Relaxed structures: BaTl2

Biaxial strain was applied to BaTl2 in the (0001) plane. Positive strain is tensile. The atoms and the rest of the lattice relaxed, so that the only stress is the imposed one.

BaTl2 (P63/mmc), relaxed in LDA (SIESTA):
{"group": "P6_3/mmc", "cell": {"a": 5.193, "c": 8.229}, "sites": [["Ba", "2b", 0, 0, 0.25], ["Tl", "4f", "1/3", "2/3", 0.0459]]}

BaTl2 (P63/mmc), +0.5% biaxial strain in the (0001) plane, relaxed in PBEsol (VASP):
{"group": "P6_3/mmc", "cell": {"a": 5.272, "c": 8.27}, "sites": [["Ba", "2b", 0, 0, 0.25], ["Tl", "4f", "1/3", "2/3", 0.0452]]}

BaTl2 (P63/mmc), +0.5% biaxial strain in the (0001) plane, relaxed in LDA (SIESTA):
{"group": "P6_3/mmc", "cell": {"a": 5.219, "c": 8.196}, "sites": [["Ba", "2b", 0, 0, 0.25], ["Tl", "4f", "1/3", "2/3", 0.0458]]}

BaTl2 (P63/mmc), +1% biaxial strain in the (0001) plane, relaxed in PBEsol (VASP):
{"group": "P6_3/mmc", "cell": {"a": 5.298, "c": 8.243}, "sites": [["Ba", "2b", 0, 0, 0.25], ["Tl", "4f", "1/3", "2/3", 0.0452]]}

BaTl2 (P63/mmc), +1% biaxial strain in the (0001) plane, relaxed in LDA (SIESTA):
{"group": "P6_3/mmc", "cell": {"a": 5.245, "c": 8.164}, "sites": [["Ba", "2b", 0, 0, 0.25], ["Tl", "4f", "1/3", "2/3", 0.0458]]}

BaTl2 (P63/mmc), +1.5% biaxial strain in the (0001) plane, relaxed in PBEsol (VASP):
{"group": "P6_3/mmc", "cell": {"a": 5.324, "c": 8.218}, "sites": [["Ba", "2b", 0, 0, 0.25], ["Tl", "4f", "1/3", "2/3", 0.0453]]}

BaTl2 (P63/mmc), +1.5% biaxial strain in the (0001) plane, relaxed in LDA (SIESTA):
{"group": "P6_3/mmc", "cell": {"a": 5.271, "c": 8.133}, "sites": [["Ba", "2b", 0, 0, 0.25], ["Tl", "4f", "1/3", "2/3", 0.0458]]}

BaTl2 (P63/mmc), +1.5% biaxial strain in the (0001) plane, other dimensions held, relaxed in PBEsol (VASP):
{"group": "P6_3/mmc", "cell": {"a": 5.324, "c": 8.3}, "sites": [["Ba", "2b", 0, 0, 0.25], ["Tl", "4f", "1/3", "2/3", 0.0455]]}

BaTl2 (P63/mmc), +1.5% biaxial strain in the (0001) plane, other dimensions held, relaxed in LDA (SIESTA):
{"group": "P6_3/mmc", "cell": {"a": 5.271, "c": 8.229}, "sites": [["Ba", "2b", 0, 0, 0.25], ["Tl", "4f", "1/3", "2/3", 0.0461]]}
